Relaxed structures: HfSi3C4

Hydrostatic pressure was applied to HfSi3C4. The atoms and the lattice relaxed at each pressure.

HfSi3C4 (P3m1), unstable to distortion according to a learned potential, relaxed in PBE (Quantum ESPRESSO):
{"group": "P3m1", "cell": {"a": 3.211, "c": 10.657}, "sites": [["C", "1a", 0, 0, 0.0073], ["C", "1a", 0, 0, 0.4775], ["C", "1b", "1/3", "2/3", 0.2418], ["C", "1c", "2/3", "1/3", 0.7761], ["Hf", "1a", 0, 0, 0.6885], ["Si", "1a", 0, 0, 0.1871], ["Si", "1b", "1/3", "2/3", 0.4228], ["Si", "1c", "2/3", "1/3", 0.9508]]}

HfSi3C4 (P3m1), at 1.5 GPa, relaxed in PBE (Quantum ESPRESSO):
{"group": "P3m1", "cell": {"a": 3.202, "c": 10.631}, "sites": [["C", "1a", 0, 0, 0.0073], ["C", "1a", 0, 0, 0.4774], ["C", "1b", "1/3", "2/3", 0.2418], ["C", "1c", "2/3", "1/3", 0.7762], ["Hf", "1a", 0, 0, 0.6883], ["Si", "1a", 0, 0, 0.1872], ["Si", "1b", "1/3", "2/3", 0.4228], ["Si", "1c", "2/3", "1/3", 0.951]]}

HfSi3C4 (P3m1), at 3 GPa, relaxed in PBE (Quantum ESPRESSO):
{"group": "P3m1", "cell": {"a": 3.194, "c": 10.605}, "sites": [["C", "1a", 0, 0, 0.0074], ["C", "1a", 0, 0, 0.4772], ["C", "1b", "1/3", "2/3", 0.2418], ["C", "1c", "2/3", "1/3", 0.7764], ["Hf", "1a", 0, 0, 0.6881], ["Si", "1a", 0, 0, 0.1872], ["Si", "1b", "1/3", "2/3", 0.4228], ["Si", "1c", "2/3", "1/3", 0.9511]]}

HfSi3C4 (P3m1), at 6 GPa, relaxed in PBE (Quantum ESPRESSO):
{"group": "P3m1", "cell": {"a": 3.177, "c": 10.557}, "sites": [["C", "1a", 0, 0, 0.0075], ["C", "1a", 0, 0, 0.4769], ["C", "1b", "1/3", "2/3", 0.2418], ["C", "1c", "2/3", "1/3", 0.7766], ["Hf", "1a", 0, 0, 0.6878], ["Si", "1a", 0, 0, 0.1874], ["Si", "1b", "1/3", "2/3", 0.4227], ["Si", "1c", "2/3", "1/3", 0.9513]]}
